Relaxed structures: Pb7Sn3

Biaxial strain was applied to Pb7Sn3 in the (001) plane. Positive strain is tensile. Indices refer to the conventional cell of the ordered crystal (C2/m). On the cubic axes of the simpler crystal in which Pb and Sn aren't told apart, (001) is of the type {320}. The atoms and the rest of the lattice relaxed, so that the only stress is the imposed one.

Pb7Sn3 (C2/m), relaxed in LDA (VASP):
{"group": "C2/m", "cell": {"a": 17.271, "b": 4.912, "c": 6.832, "beta": 102.09}, "sites": [["Pb", "2a", 0, 0, 0], ["Pb", "4i", 0.1004, 0.5, 0.3004], ["Pb", "4i", 0.1013, 0.5, 0.8005], ["Pb", "4i", 0.2003, 0, 0.6028], ["Sn", "2c", 0, 0, 0.5], ["Sn", "4i", 0.2011, 0, 0.0963]]}

Pb7Sn3 (C2/m), -2% biaxial strain in the (001) plane, relaxed in PBEsol (our DFT code):
{"group": "C2/m", "cell": {"a": 17.063, "b": 4.846, "c": 7.023, "beta": 99.77}, "sites": [["Pb", "2a", 0, 0, 0], ["Pb", "4i", 0.1007, 0.5, 0.3002], ["Pb", "4i", 0.1013, 0.5, 0.8004], ["Pb", "4i", 0.1998, 0, 0.602], ["Sn", "2c", 0, 0, 0.5], ["Sn", "4i", 0.2014, 0, 0.094]]}

Pb7Sn3 (C2/m), -2% biaxial strain in the (001) plane, relaxed in r2SCAN (our DFT code):
{"group": "C2/m", "cell": {"a": 17.285, "b": 4.902, "c": 7.122, "beta": 99.77}, "sites": [["Pb", "2a", 0, 0, 0], ["Pb", "4i", 0.1011, 0.5, 0.3019], ["Pb", "4i", 0.1013, 0.5, 0.7993], ["Pb", "4i", 0.2002, 0, 0.6039], ["Sn", "2c", 0, 0, 0.5], ["Sn", "4i", 0.2019, 0, 0.089]]}

Pb7Sn3 (C2/m), -2% biaxial strain in the (001) plane, relaxed in HSE06 (our DFT code):
{"group": "C2/m", "cell": {"a": 17.24, "b": 4.893, "c": 7.099, "beta": 99.9}, "sites": [["Pb", "2a", 0, 0, 0], ["Pb", "4i", 0.1009, 0.5, 0.3006], ["Pb", "4i", 0.1013, 0.5, 0.7999], ["Pb", "4i", 0.1999, 0, 0.6026], ["Sn", "2c", 0, 0, 0.5], ["Sn", "4i", 0.2017, 0, 0.0925]]}

Pb7Sn3 (C2/m), -1% biaxial strain in the (001) plane, relaxed in PBEsol (our DFT code):
{"group": "C2/m", "cell": {"a": 17.236, "b": 4.895, "c": 6.945, "beta": 100.98}, "sites": [["Pb", "2a", 0, 0, 0], ["Pb", "4i", 0.1006, 0.5, 0.3006], ["Pb", "4i", 0.1013, 0.5, 0.8005], ["Pb", "4i", 0.2001, 0, 0.6029], ["Sn", "2c", 0, 0, 0.5], ["Sn", "4i", 0.2013, 0, 0.0952]]}

Pb7Sn3 (C2/m), -1% biaxial strain in the (001) plane, relaxed in r2SCAN (our DFT code):
{"group": "C2/m", "cell": {"a": 17.46, "b": 4.952, "c": 7.045, "beta": 101.04}, "sites": [["Pb", "2a", 0, 0, 0], ["Pb", "4i", 0.1009, 0.5, 0.3022], ["Pb", "4i", 0.1012, 0.5, 0.7994], ["Pb", "4i", 0.2009, 0, 0.6059], ["Sn", "2c", 0, 0, 0.5], ["Sn", "4i", 0.2017, 0, 0.0911]]}

Pb7Sn3 (C2/m), -1% biaxial strain in the (001) plane, relaxed in HSE06 (our DFT code):
{"group": "C2/m", "cell": {"a": 17.414, "b": 4.943, "c": 7.019, "beta": 101.07}, "sites": [["Pb", "2a", 0, 0, 0], ["Pb", "4i", 0.1007, 0.5, 0.301], ["Pb", "4i", 0.1014, 0.5, 0.8002], ["Pb", "4i", 0.2004, 0, 0.6038], ["Sn", "2c", 0, 0, 0.5], ["Sn", "4i", 0.2015, 0, 0.094]]}

Pb7Sn3 (C2/m), +1% biaxial strain in the (001) plane, relaxed in PBEsol (our DFT code):
{"group": "C2/m", "cell": {"a": 17.584, "b": 4.994, "c": 6.847, "beta": 102.82}, "sites": [["Pb", "2a", 0, 0, 0], ["Pb", "4i", 0.1004, 0.5, 0.3007], ["Pb", "4i", 0.1017, 0.5, 0.8008], ["Pb", "4i", 0.2006, 0, 0.604], ["Sn", "2c", 0, 0, 0.5], ["Sn", "4i", 0.201, 0, 0.0968]]}

Pb7Sn3 (C2/m), +1% biaxial strain in the (001) plane, relaxed in r2SCAN (our DFT code):
{"group": "C2/m", "cell": {"a": 17.813, "b": 5.052, "c": 6.938, "beta": 103.0}, "sites": [["Pb", "2a", 0, 0, 0], ["Pb", "4i", 0.1005, 0.5, 0.3022], ["Pb", "4i", 0.1019, 0.5, 0.8002], ["Pb", "4i", 0.2017, 0, 0.6083], ["Sn", "2c", 0, 0, 0.5], ["Sn", "4i", 0.2015, 0, 0.0941]]}

Pb7Sn3 (C2/m), +1% biaxial strain in the (001) plane, relaxed in HSE06 (our DFT code):
{"group": "C2/m", "cell": {"a": 17.766, "b": 5.043, "c": 6.922, "beta": 102.8}, "sites": [["Pb", "2a", 0, 0, 0], ["Pb", "4i", 0.1004, 0.5, 0.3011], ["Pb", "4i", 0.1019, 0.5, 0.8007], ["Pb", "4i", 0.2009, 0, 0.6053], ["Sn", "2c", 0, 0, 0.5], ["Sn", "4i", 0.2012, 0, 0.0959]]}

Pb7Sn3 (C2/m), +2% biaxial strain in the (001) plane, relaxed in PBEsol (our DFT code):
{"group": "C2/m", "cell": {"a": 17.759, "b": 5.044, "c": 6.802, "beta": 103.74}, "sites": [["Pb", "2a", 0, 0, 0], ["Pb", "4i", 0.1002, 0.5, 0.3007], ["Pb", "4i", 0.1019, 0.5, 0.8009], ["Pb", "4i", 0.2007, 0, 0.6047], ["Sn", "2c", 0, 0, 0.5], ["Sn", "4i", 0.2009, 0, 0.0975]]}

Pb7Sn3 (C2/m), +2% biaxial strain in the (001) plane, relaxed in LDA (VASP):
{"group": "C2/m", "cell": {"a": 17.62, "b": 5.01, "c": 6.743, "beta": 103.92}, "sites": [["Pb", "2a", 0, 0, 0], ["Pb", "4i", 0.1001, 0.5, 0.3006], ["Pb", "4i", 0.1018, 0.5, 0.8008], ["Pb", "4i", 0.2006, 0, 0.6042], ["Sn", "2c", 0, 0, 0.5], ["Sn", "4i", 0.2008, 0, 0.0976]]}

Pb7Sn3 (C2/m), +2% biaxial strain in the (001) plane, relaxed in r2SCAN (our DFT code):
{"group": "C2/m", "cell": {"a": 17.99, "b": 5.102, "c": 6.891, "beta": 103.72}, "sites": [["Pb", "2a", 0, 0, 0], ["Pb", "4i", 0.1003, 0.5, 0.3026], ["Pb", "4i", 0.1022, 0.5, 0.8006], ["Pb", "4i", 0.2021, 0, 0.6093], ["Sn", "2c", 0, 0, 0.5], ["Sn", "4i", 0.2016, 0, 0.0942]]}

Pb7Sn3 (C2/m), +2% biaxial strain in the (001) plane, relaxed in HSE06 (our DFT code):
{"group": "C2/m", "cell": {"a": 17.942, "b": 5.093, "c": 6.878, "beta": 103.5}, "sites": [["Pb", "2a", 0, 0, 0], ["Pb", "4i", 0.1003, 0.5, 0.3013], ["Pb", "4i", 0.1021, 0.5, 0.8009], ["Pb", "4i", 0.2011, 0, 0.606], ["Sn", "2c", 0, 0, 0.5], ["Sn", "4i", 0.2012, 0, 0.0962]]}

Pb7Sn3 (C2/m), +2% biaxial strain in the (001) plane, other dimensions held, relaxed in PBEsol (our DFT code):
{"group": "C2/m", "cell": {"a": 17.758, "b": 5.044, "c": 6.897, "beta": 102.22}, "sites": [["Pb", "2a", 0, 0, 0], ["Pb", "4i", 0.1004, 0.5, 0.3009], ["Pb", "4i", 0.1018, 0.5, 0.801], ["Pb", "4i", 0.2007, 0, 0.6042], ["Sn", "2c", 0, 0, 0.5], ["Sn", "4i", 0.2012, 0, 0.0962]]}

Pb7Sn3 (C2/m), +2% biaxial strain in the (001) plane, other dimensions held, relaxed in r2SCAN (our DFT code):
{"group": "C2/m", "cell": {"a": 17.988, "b": 5.102, "c": 6.987, "beta": 102.41}, "sites": [["Pb", "2a", 0, 0, 0], ["Pb", "4i", 0.1005, 0.5, 0.3038], ["Pb", "4i", 0.1018, 0.5, 0.8002], ["Pb", "4i", 0.2025, 0, 0.6108], ["Sn", "2c", 0, 0, 0.5], ["Sn", "4i", 0.2018, 0, 0.0923]]}

Pb7Sn3 (C2/m), +2% biaxial strain in the (001) plane, other dimensions held, relaxed in HSE06 (our DFT code):
{"group": "C2/m", "cell": {"a": 17.942, "b": 5.093, "c": 6.968, "beta": 102.26}, "sites": [["Pb", "2a", 0, 0, 0], ["Pb", "4i", 0.1005, 0.5, 0.3017], ["Pb", "4i", 0.102, 0.5, 0.8009], ["Pb", "4i", 0.2012, 0, 0.6059], ["Sn", "2c", 0, 0, 0.5], ["Sn", "4i", 0.2015, 0, 0.0951]]}
